Relaxed structures: Cs2Te3

In Cs2Te3, a fraction x of the Te atoms was replaced by Se. Every composition used one cell of 10 atoms with 6 of these sites, and the atoms and the lattice relaxed.

Cs4Te5Se (Cm), relaxed in r2SCAN (VASP):
{"group": "Cm", "cell": {"a": 12.463, "b": 8.6, "c": 8.672, "beta": 90.92}, "sites": [["Cs", "2a", 0.0882, 0.5, 0.8592], ["Cs", "2a", 0.0918, 0, 0.1309], ["Cs", "2a", 0.4053, 0.5, 0.6184], ["Cs", "2a", 0.4099, 0, 0.3588], ["Se", "2a", 0.2966, 0.5, 0.1657], ["Te", "2a", 0.2095, 0, 0.6941], ["Te", "4b", 0.1625, 0.2503, 0.4999], ["Te", "4b", 0.3369, 0.2563, 0.9975]]}

Cs4Te5Se (Cm), relaxed in PBEsol (VASP):
{"group": "Cm", "cell": {"a": 12.317, "b": 8.218, "c": 8.295, "beta": 90.34}, "sites": [["Cs", "2a", 0.0825, 0, 0.1345], ["Cs", "2a", 0.0874, 0.5, 0.8577], ["Cs", "2a", 0.4128, 0, 0.3582], ["Cs", "2a", 0.4139, 0.5, 0.6223], ["Se", "2a", 0.2871, 0.5, 0.1751], ["Te", "2a", 0.2154, 0, 0.7023], ["Te", "4b", 0.1714, 0.2624, 0.4922], ["Te", "4b", 0.3291, 0.2437, 0.9938]]}

Cs4Te3Se3 (P1), relaxed in PBEsol (VASP):
10
Lattice="4.0063 -0.0171 -5.8895 3.9904 -0.0203 5.8784 0.037 -8.1591 0.0019" pbc="T T T"
Cs 3.979 -2.913 -4.842
Te 4.023 -6.592 -3.284
Se 2.069 -4.111 -2.064
Te 5.959 -4.184 -1.999
Cs 3.907 -1.266 -0.877
Cs 4.002 -5.479 0.954
Se 6 -0.081 1.989
Se 1.95 -0.032 2.079
Te 4.135 -2.499 3.197
Cs 4.114 -7.12 4.799

Cs4TeSe5 (Cm), relaxed in r2SCAN (VASP):
{"group": "Cm", "cell": {"a": 11.67, "b": 8.117, "c": 8.414, "beta": 90.66}, "sites": [["Cs", "2a", 0.0761, 0.5, 0.1557], ["Cs", "2a", 0.1007, 0, 0.8741], ["Cs", "2a", 0.4032, 0.5, 0.3613], ["Cs", "2a", 0.4228, 0, 0.6542], ["Se", "2a", 0.211, 0, 0.338], ["Se", "4b", 0.1652, 0.2336, 0.497], ["Se", "4b", 0.3359, 0.2593, 0.9948], ["Te", "2a", 0.284, 0.5, 0.8113]]}

Cs4TeSe5 (Cm), relaxed in PBEsol (VASP):
{"group": "Cm", "cell": {"a": 11.596, "b": 7.808, "c": 8.07, "beta": 90.67}, "sites": [["Cs", "2a", 0.0781, 0.5, 0.1542], ["Cs", "2a", 0.094, 0, 0.8724], ["Cs", "2a", 0.4099, 0.5, 0.3585], ["Cs", "2a", 0.4216, 0, 0.6561], ["Se", "2a", 0.2161, 0, 0.3324], ["Se", "4b", 0.1704, 0.244, 0.5024], ["Se", "4b", 0.3296, 0.2507, 0.9996], ["Te", "2a", 0.2804, 0.5, 0.8004]]}
